Crystal record: HfTiW2Si2 (Amm2)

The starting structure is that of TiSi2 (Cmcm), with 1/2 of the Si replaced by W and 1/2 of the Ti replaced by Hf in one ordered arrangement.

How was it computed?
Structure relaxed by r2SCAN in our DFT code. Relaxed separately: the hybrid HSE06 (our DFT code) and PBEsol (our DFT code).

Computing times, on virtual CPUs of a shared Intel Xeon server
Method | k-points | One run
r2SCAN (our DFT code) | 9×12×9 | 2.7 min on 1 CPU
r2SCAN (GPAW) | 9×12×9 | not given
PBEsol (our DFT code) | 9×12×9 | 2.1 min on 1 CPU
HISS (our DFT code) | 7×10×7 | 1.8 min on 6 CPUs
HSE06 (our DFT code) | 7×10×7 | 2 min on 6 CPUs
RPA@r2SCAN (VASP) | n/a | not given
PBEsol+DMFT (w2dynamics) | 10×8×8 | not given
One run is the wall time to compute the 6-atom cell from scratch, at fixed geometry with those k-points, plus any analysis of its bands, orbitals and charges, which differs between methods. The RPA's time for a cell covers about twenty starts of its program, on the primitive cell and several k-meshes, which count as one run. DMFT's k-points and times are for primitive cells, which can have fewer atoms, and one run covers its bands and all the iterations of its loop.

A machine-learned potential finds that this structure, once disturbed, distorts and gains at least 36 meV per atom. HSE06 tends to make a metal's bands too wide and its moments too large, so a GGA is often nearer to measurement. The density of states is a broadened average over interpolated bands, and can be 20% or more from the value at the Fermi level itself.

Where are the atoms?
The crystal is orthorhombic (Amm2). Its primitive cell in JSON:
{"lattice_angstrom": [[0.0, -4.5146, 0.0], [3.3906, 0.0, 0.0], [0.0, 2.2573, 6.1568]], "species": ["Si", "Si", "Ti", "Hf", "W", "W"], "fractional": [[0.7431, 0.5, 0.4862], [0.2515, 0.0, 0.503], [0.0961, 0.5, 0.1922], [0.9094, 0.0, 0.8187], [0.4056, 0.5, 0.8112], [0.5943, 0.0, 0.1887]]}

What does the calculation predict?
Property | r2SCAN | HSE06 | PBEsol
Formation energy (eV/atom) | −0.154 | −0.159 | −0.220
Volume per atom (Å³) | 15.71 | 15.68 | 15.48
Density of states at E_F (states/eV per atom) | 0.49 | 0.34 | 0.57

It has no band gap in r2SCAN, and the states at the Fermi level are mainly W d and Ti d. It has none in HISS or HSE06 either. Dynamical mean-field theory (PBEsol+DMFT in w2dynamics; U = 3.7 eV and J = 0.57 eV on Ti d) describes the paramagnet at 600 K. Such results depend on U and J. The paramagnet is a Fermi liquid. It has a mass enhancement of 1.1 and no large unscreened d moment.

What is known of its stability?
At 0 K, the machine-learned potential MACE-MPA-0 finds no imaginary vibration in a supercell of 24 atoms. The RPA's numerical error is about 5 meV per atom in a crystal with a clear gap and 15 in one without, or at times three times that, so it doesn't resolve smaller differences. In RPA@r2SCAN (VASP), at the r2SCAN geometry, this crystal's formation energy from the elements is −0.101 eV/atom.